Relaxed structures: MgZrGe2O7

One point defect at a time was put into MgZrGe2O7: O vacancy (site 3 of 4); O interstitial; H interstitial. The perfect cell has 33 atoms. Its lattice was held, and the atoms relaxed.

MgZrGe2O7 (C2), relaxed in HSE06:
{"group": "C2", "cell": {"a": 6.621, "b": 8.643, "c": 4.955, "beta": 104.05}, "sites": [["Ge", "4c", 0.2292, 0.0023, 0.4051], ["Mg", "2a", 0, 0.3029, 0], ["O", "2b", 0, 0.0417, 0.5], ["O", "4c", 0.0892, 0.4911, 0.272], ["O", "4c", 0.2143, 0.8313, 0.2153], ["O", "4c", 0.2448, 0.1623, 0.1933], ["Zr", "2a", 0, 0.6811, 0]]}

MgZrGe2O7 (C2), relaxed in PBEsol:
{"group": "C2", "cell": {"a": 6.598, "b": 8.661, "c": 4.956, "beta": 103.65}, "sites": [["Ge", "4c", 0.2319, 0.0016, 0.4051], ["Mg", "2a", 0, 0.3024, 0], ["O", "2b", 0, 0.0427, 0.5], ["O", "4c", 0.0862, 0.491, 0.2705], ["O", "4c", 0.2177, 0.8299, 0.2133], ["O", "4c", 0.2452, 0.1639, 0.1947], ["Zr", "2a", 0, 0.6819, 0]]}

MgZrGe2O7 (C2), relaxed in r2SCAN:
{"group": "C2", "cell": {"a": 6.624, "b": 8.644, "c": 4.95, "beta": 103.84}, "sites": [["Ge", "4c", 0.2304, 0.0019, 0.4057], ["Mg", "2a", 0, 0.3033, 0], ["O", "2b", 0, 0.0384, 0.5], ["O", "4c", 0.0891, 0.4914, 0.271], ["O", "4c", 0.2187, 0.8313, 0.2141], ["O", "4c", 0.2448, 0.1635, 0.1963], ["Zr", "2a", 0, 0.6823, 0]]}

MgZrGe2O7 (C2), relaxed in r2SCAN+rVV10:
{"group": "C2", "cell": {"a": 6.601, "b": 8.618, "c": 4.938, "beta": 103.66}, "sites": [["Ge", "4c", 0.2319, 0.0017, 0.4061], ["Mg", "2a", 0, 0.3032, 0], ["O", "2b", 0, 0.0362, 0.5], ["O", "4c", 0.0881, 0.4916, 0.2704], ["O", "4c", 0.2213, 0.8308, 0.2137], ["O", "4c", 0.2449, 0.1646, 0.1982], ["Zr", "2a", 0, 0.6831, 0]]}

A neutral O vacancy (site 3 of 4) in MgZrGe2O7 (C2), 33-atom cell, relaxed in HSE06:
{"group": "C2", "cell": {"a": 13.187, "b": 8.643, "c": 7.243, "beta": 91.63}, "sites": [["Ge", "4c", 0.0548, 0.3301, 0.2884], ["Ge", "4c", 0.0834, 0.8218, 0.4112], ["Ge", "4c", 0.2288, 0.8358, 0.9571], ["Mg", "2a", 0, 0.0309, 0], ["Mg", "4c", 0.1567, 0.5267, 0.6792], ["O", "4c", 0.0046, 0.5038, 0.7802], ["O", "4c", 0.0217, 0.1732, 0.7765], ["O", "4c", 0.0488, 0.8375, 0.1716], ["O", "4c", 0.1055, 0.3384, 0.5151], ["O", "4c", 0.1484, 0.993, 0.4723], ["O", "4c", 0.1504, 0.6766, 0.904], ["O", "4c", 0.1628, 0.2981, 0.1634], ["O", "4c", 0.1687, 0.0062, 0.8878], ["O", "4c", 0.1735, 0.67, 0.4554], ["O", "4c", 0.2274, 0.3469, 0.8136], ["Zr", "2a", 0, 0.6572, 0], ["Zr", "4c", 0.1716, 0.1526, 0.6652]]}

A neutral O vacancy (site 3 of 4) in MgZrGe2O7 (C2), 33-atom cell, relaxed in PBEsol:
{"group": "C2", "cell": {"a": 13.139, "b": 8.661, "c": 7.256, "beta": 91.28}, "sites": [["Ge", "4c", 0.0525, 0.3293, 0.2905], ["Ge", "4c", 0.084, 0.8276, 0.4087], ["Ge", "4c", 0.2306, 0.8341, 0.9553], ["Mg", "2a", 0, 0.0317, 0], ["Mg", "4c", 0.1604, 0.528, 0.6778], ["O", "4c", 0.0049, 0.5049, 0.7807], ["O", "4c", 0.0239, 0.1701, 0.7737], ["O", "4c", 0.0491, 0.84, 0.1684], ["O", "4c", 0.1054, 0.3402, 0.5168], ["O", "4c", 0.1507, 0.6752, 0.903], ["O", "4c", 0.1543, 0.997, 0.4645], ["O", "4c", 0.1595, 0.2854, 0.161], ["O", "4c", 0.1715, 0.0055, 0.8829], ["O", "4c", 0.1728, 0.6725, 0.4546], ["O", "4c", 0.2278, 0.347, 0.8136], ["Zr", "2a", 0, 0.657, 0], ["Zr", "4c", 0.174, 0.1535, 0.6642]]}

A neutral O vacancy (site 3 of 4) in MgZrGe2O7 (C2), 33-atom cell, relaxed in r2SCAN:
{"group": "C2", "cell": {"a": 13.163, "b": 8.644, "c": 7.259, "beta": 91.63}, "sites": [["Ge", "4c", 0.0553, 0.3308, 0.2895], ["Ge", "4c", 0.0834, 0.8219, 0.4104], ["Ge", "4c", 0.2278, 0.8365, 0.958], ["Mg", "2a", 0, 0.0299, 0], ["Mg", "4c", 0.1585, 0.5266, 0.6781], ["O", "4c", 0.0055, 0.5039, 0.7782], ["O", "4c", 0.0201, 0.1723, 0.7753], ["O", "4c", 0.049, 0.8373, 0.1711], ["O", "4c", 0.106, 0.3385, 0.516], ["O", "4c", 0.1505, 0.9925, 0.4703], ["O", "4c", 0.1513, 0.675, 0.9042], ["O", "4c", 0.164, 0.3029, 0.1648], ["O", "4c", 0.1654, 0.0063, 0.8912], ["O", "4c", 0.1734, 0.6691, 0.4541], ["O", "4c", 0.2276, 0.3467, 0.8136], ["Zr", "2a", 0, 0.6553, 0], ["Zr", "4c", 0.1714, 0.1519, 0.6663]]}

A neutral O vacancy (site 3 of 4) in MgZrGe2O7 (C2), 33-atom cell, relaxed in r2SCAN+rVV10:
{"group": "C2", "cell": {"a": 13.111, "b": 8.618, "c": 7.249, "beta": 91.51}, "sites": [["Ge", "4c", 0.0549, 0.3308, 0.2906], ["Ge", "4c", 0.0834, 0.8236, 0.4095], ["Ge", "4c", 0.2278, 0.8361, 0.9583], ["Mg", "2a", 0, 0.0299, 0], ["Mg", "4c", 0.1602, 0.527, 0.6772], ["O", "4c", 0.0058, 0.5044, 0.7771], ["O", "4c", 0.0201, 0.171, 0.7739], ["O", "4c", 0.049, 0.8378, 0.1702], ["O", "4c", 0.1063, 0.3388, 0.5165], ["O", "4c", 0.1519, 0.6736, 0.9045], ["O", "4c", 0.1528, 0.9935, 0.4671], ["O", "4c", 0.1633, 0.3021, 0.1638], ["O", "4c", 0.1651, 0.0061, 0.8913], ["O", "4c", 0.1728, 0.6694, 0.4533], ["O", "4c", 0.2278, 0.3466, 0.8132], ["Zr", "2a", 0, 0.6544, 0], ["Zr", "4c", 0.172, 0.1518, 0.6663]]}

A neutral O interstitial in MgZrGe2O7 (C2), 33-atom cell, spin-polarized, relaxed in HSE06:
34
Lattice="-5.5556 0 -4.6472 -4.3721 -4.3216 4.9353 -4.3721 4.3216 4.9353" pbc="T T T"
Ge -4.505 -0.03 -2.679
O -6.044 0.378 -2.013
Ge -7.712 0.058 -1.684
O -3.561 -0.091 -1.194
O -7.835 -1.412 -0.731
O -8.035 1.459 -0.676
Mg -6.544 2.662 0.108
Zr -6.623 -2.699 0.285
O -8.629 -3.03 1.116
O -5.259 -1.353 1.051
O -5.185 1.446 1.095
O -2.935 0.019 1.393
O -8.815 2.801 1.392
O -9.649 -0.088 1.604
Ge -5.47 0.041 2.077
O -7.15 -2.157 2.612
O -7.15 0.098 2.612
Ge -8.83 0.041 3.146
O -4.651 -0.088 3.619
O -11.364 0.019 3.83
O -5.484 2.801 3.832
O -5.671 -3.03 4.107
O -9.115 1.446 4.129
O -9.041 -1.353 4.173
Zr -7.677 -2.699 4.938
Mg -4.372 -1.692 4.935
Zr -4.372 1.565 4.935
Mg -7.756 2.662 5.115
O -6.265 1.459 5.899
O -6.464 -1.412 5.954
O -10.738 -0.091 6.417
Ge -6.588 0.058 6.907
O -8.256 0.378 7.237
Ge -9.795 -0.03 7.902

A neutral O interstitial in MgZrGe2O7 (C2), 33-atom cell, spin-polarized, relaxed in PBEsol:
34
Lattice="-5.5515 0 -4.6728 -4.342 -4.3304 4.9302 -4.342 4.3304 4.9302" pbc="T T T"
Ge -4.467 -0.049 -2.696
O -6.005 0.302 -1.965
Ge -7.711 0.043 -1.719
O -3.509 -0.093 -1.206
O -7.859 -1.425 -0.728
O -8.017 1.478 -0.731
Mg -6.568 2.671 0.108
Zr -6.612 -2.672 0.314
O -5.208 -1.355 1.032
O -8.632 -3.038 1.088
O -5.16 1.479 1.076
O -8.716 2.791 1.336
O -2.922 0.031 1.363
O -9.627 -0.072 1.571
Ge -5.412 0.054 2.054
O -7.118 -2.152 2.594
O -7.118 0.093 2.594
Ge -8.824 0.054 3.134
O -4.609 -0.072 3.616
O -11.313 0.031 3.825
O -5.52 2.791 3.851
O -5.603 -3.038 4.1
O -9.076 1.479 4.111
O -9.027 -1.355 4.155
Zr -7.624 -2.672 4.873
Mg -4.342 -1.677 4.93
Zr -4.342 1.578 4.93
Mg -7.668 2.671 5.08
O -6.376 -1.425 5.915
O -6.218 1.478 5.919
O -10.727 -0.093 6.394
Ge -6.524 0.043 6.906
O -8.231 0.302 7.153
Ge -9.768 -0.049 7.884

A neutral O interstitial in MgZrGe2O7 (C2), 33-atom cell, spin-polarized, relaxed in r2SCAN:
34
Lattice="-5.5679 0 -4.6578 -4.3647 -4.3221 4.9262 -4.3647 4.3221 4.9262" pbc="T T T"
Ge -4.503 -0.047 -2.682
O -6.04 0.301 -1.977
Ge -7.731 0.045 -1.708
O -3.55 -0.088 -1.202
O -7.887 -1.416 -0.73
O -8.045 1.468 -0.722
Mg -6.578 2.669 0.112
Zr -6.633 -2.677 0.297
O -5.241 -1.344 1.041
O -8.661 -3.034 1.109
O -5.184 1.467 1.091
O -2.921 0.022 1.37
O -8.762 2.795 1.353
O -9.644 -0.081 1.583
Ge -5.463 0.053 2.065
O -7.149 -2.144 2.597
O -7.149 0.126 2.597
Ge -8.834 0.053 3.13
O -4.653 -0.081 3.612
O -11.376 0.022 3.824
O -5.536 2.795 3.842
O -5.636 -3.034 4.085
O -9.114 1.467 4.104
O -9.057 -1.344 4.153
Zr -7.664 -2.677 4.898
Mg -4.365 -1.682 4.926
Zr -4.365 1.57 4.926
Mg -7.719 2.669 5.083
O -6.41 -1.416 5.925
O -6.253 1.468 5.917
O -10.747 -0.088 6.396
Ge -6.567 0.045 6.902
O -8.257 0.301 7.171
Ge -9.795 -0.047 7.877

A neutral O interstitial in MgZrGe2O7 (C2), 33-atom cell, spin-polarized, relaxed in r2SCAN+rVV10:
34
Lattice="-5.5553 0 -4.6575 -4.3423 -4.3088 4.9109 -4.3423 4.3088 4.9109" pbc="T T T"
Ge -4.478 -0.056 -2.683
O -6.014 0.199 -1.944
Ge -7.719 0.034 -1.718
O -3.524 -0.074 -1.205
O -8.016 1.472 -0.755
O -7.903 -1.418 -0.73
Mg -6.577 2.667 0.117
Zr -6.616 -2.653 0.29
O -5.21 -1.336 1.036
O -8.647 -3.016 1.112
O -5.162 1.482 1.086
O -8.685 2.783 1.32
O -2.904 0.029 1.353
O -9.61 -0.066 1.565
Ge -5.435 0.063 2.052
O -7.12 -2.122 2.582
O -7.12 0.139 2.582
Ge -8.805 0.063 3.113
O -4.63 -0.066 3.599
O -11.336 0.029 3.811
O -5.554 2.783 3.845
O -5.593 -3.016 4.052
O -9.029 -1.336 4.128
O -9.078 1.482 4.078
Zr -7.624 -2.653 4.875
Mg -4.342 -1.669 4.911
Zr -4.342 1.576 4.911
Mg -7.663 2.667 5.047
O -6.336 -1.418 5.894
O -6.223 1.472 5.919
O -10.716 -0.074 6.369
Ge -6.52 0.034 6.882
O -8.225 0.199 7.109
Ge -9.762 -0.056 7.847

A neutral H interstitial in MgZrGe2O7 (C2), 33-atom cell, spin-polarized, relaxed in HSE06:
34
Lattice="-5.5556 0 -4.6472 -4.3721 -4.3216 4.9353 -4.3721 4.3216 4.9353" pbc="T T T"
Ge -4.513 0.013 -2.652
O -6.044 0.463 -1.969
Ge -7.701 0.054 -1.66
O -3.559 -0.111 -1.173
O -7.838 -1.444 -0.771
O -8.024 1.439 -0.632
Mg -6.453 2.604 0.043
Zr -6.665 -2.772 0.208
O -5.144 1.392 1.062
O -8.59 -2.987 1.159
O -5.411 -1.416 1.154
O -2.914 -0.049 1.414
O -8.933 2.836 1.447
O -9.641 -0.094 1.605
Ge -5.535 0.048 2.11
H -7.15 -2.118 2.612
O -7.15 0.414 2.612
Ge -8.765 0.048 3.113
O -4.659 -0.094 3.618
O -11.386 -0.049 3.809
O -5.367 2.836 3.777
O -5.71 -2.987 4.064
O -8.889 -1.416 4.07
O -9.155 1.392 4.162
Mg -4.372 -1.694 4.935
Zr -4.372 1.584 4.935
Zr -7.635 -2.772 5.015
Mg -7.846 2.604 5.18
O -6.276 1.439 5.856
O -6.462 -1.444 5.994
O -10.74 -0.111 6.397
Ge -6.599 0.054 6.883
O -8.256 0.463 7.192
Ge -9.787 0.013 7.875

A neutral H interstitial in MgZrGe2O7 (C2), 33-atom cell, spin-polarized, relaxed in PBEsol:
34
Lattice="-5.5515 0 -4.6728 -4.342 -4.3304 4.9302 -4.342 4.3304 4.9302" pbc="T T T"
Ge -4.477 -0.001 -2.664
O -6.003 0.405 -1.911
Ge -7.699 0.036 -1.689
O -3.501 -0.116 -1.183
O -7.868 -1.468 -0.78
O -8.003 1.452 -0.676
Mg -6.461 2.61 0.042
Zr -6.65 -2.759 0.206
O -5.375 -1.413 1.13
O -5.111 1.423 1.052
O -8.579 -2.975 1.155
O -2.888 -0.047 1.384
O -8.85 2.832 1.397
O -9.621 -0.083 1.577
Ge -5.499 0.058 2.095
H -7.118 -2.156 2.594
O -7.118 0.47 2.594
Ge -8.736 0.058 3.092
O -4.615 -0.083 3.61
O -11.347 -0.047 3.804
O -5.386 2.832 3.791
O -5.656 -2.975 4.033
O -8.86 -1.413 4.058
O -9.125 1.423 4.135
Mg -4.342 -1.686 4.93
Zr -4.342 1.596 4.93
Zr -7.585 -2.759 4.982
Mg -7.775 2.61 5.145
O -6.232 1.452 5.864
O -6.367 -1.468 5.968
O -10.734 -0.116 6.371
Ge -6.536 0.036 6.877
O -8.232 0.405 7.098
Ge -9.759 -0.001 7.851

A neutral H interstitial in MgZrGe2O7 (C2), 33-atom cell, spin-polarized, relaxed in r2SCAN:
34
Lattice="-5.5679 0 -4.6578 -4.3647 -4.3221 4.9262 -4.3647 4.3221 4.9262" pbc="T T T"
Ge -4.503 0 -2.667
O -6.041 0.397 -1.964
Ge -7.715 0.039 -1.688
O -3.552 -0.105 -1.184
O -7.885 -1.452 -0.782
O -8.033 1.444 -0.68
Mg -6.493 2.614 0.063
Zr -6.667 -2.754 0.202
O -5.391 -1.406 1.135
O -5.147 1.416 1.067
O -8.605 -2.979 1.152
O -2.911 -0.051 1.393
O -8.863 2.831 1.394
O -9.636 -0.09 1.582
Ge -5.531 0.054 2.1
H -7.149 -2.099 2.597
O -7.149 0.425 2.597
Ge -8.767 0.054 3.094
O -4.662 -0.09 3.613
O -11.387 -0.051 3.802
O -5.435 2.831 3.801
O -5.693 -2.979 4.042
O -8.906 -1.406 4.059
O -9.15 1.416 4.127
Mg -4.365 -1.691 4.926
Zr -4.365 1.585 4.926
Zr -7.63 -2.754 4.993
Mg -7.804 2.614 5.131
O -6.264 1.444 5.875
O -6.412 -1.452 5.976
O -10.745 -0.105 6.379
Ge -6.582 0.039 6.882
O -8.257 0.397 7.159
Ge -9.794 0 7.862

A neutral H interstitial in MgZrGe2O7 (C2), 33-atom cell, spin-polarized, relaxed in r2SCAN+rVV10:
34
Lattice="-5.5553 0 -4.6575 -4.3423 -4.3088 4.9109 -4.3423 4.3088 4.9109" pbc="T T T"
Ge -4.461 -0.015 -2.704
O -6.026 0.2 -2.005
Ge -7.717 0.008 -1.722
O -3.538 -0.062 -1.205
O -7.92 -1.462 -0.786
O -8.011 1.436 -0.747
Mg -6.574 2.629 0.142
Zr -6.635 -2.712 0.195
O -8.584 -2.948 1.146
O -5.357 -1.391 1.125
O -5.144 1.453 1.073
O -8.685 2.828 1.281
O -2.931 -0.045 1.363
O -9.591 -0.061 1.56
Ge -5.502 0.067 2.08
H -7.12 -2.054 2.582
O -7.12 0.439 2.582
Ge -8.738 0.067 3.084
O -4.649 -0.061 3.604
O -11.309 -0.045 3.801
O -5.555 2.828 3.883
O -5.656 -2.948 4.018
O -8.882 -1.391 4.039
O -9.096 1.453 4.091
Mg -4.342 -1.676 4.911
Zr -4.342 1.584 4.911
Zr -7.605 -2.712 4.97
Mg -7.666 2.629 5.022
O -6.229 1.436 5.911
O -6.32 -1.462 5.951
O -10.702 -0.062 6.37
Ge -6.522 0.008 6.886
O -8.214 0.2 7.169
Ge -9.779 -0.015 7.868
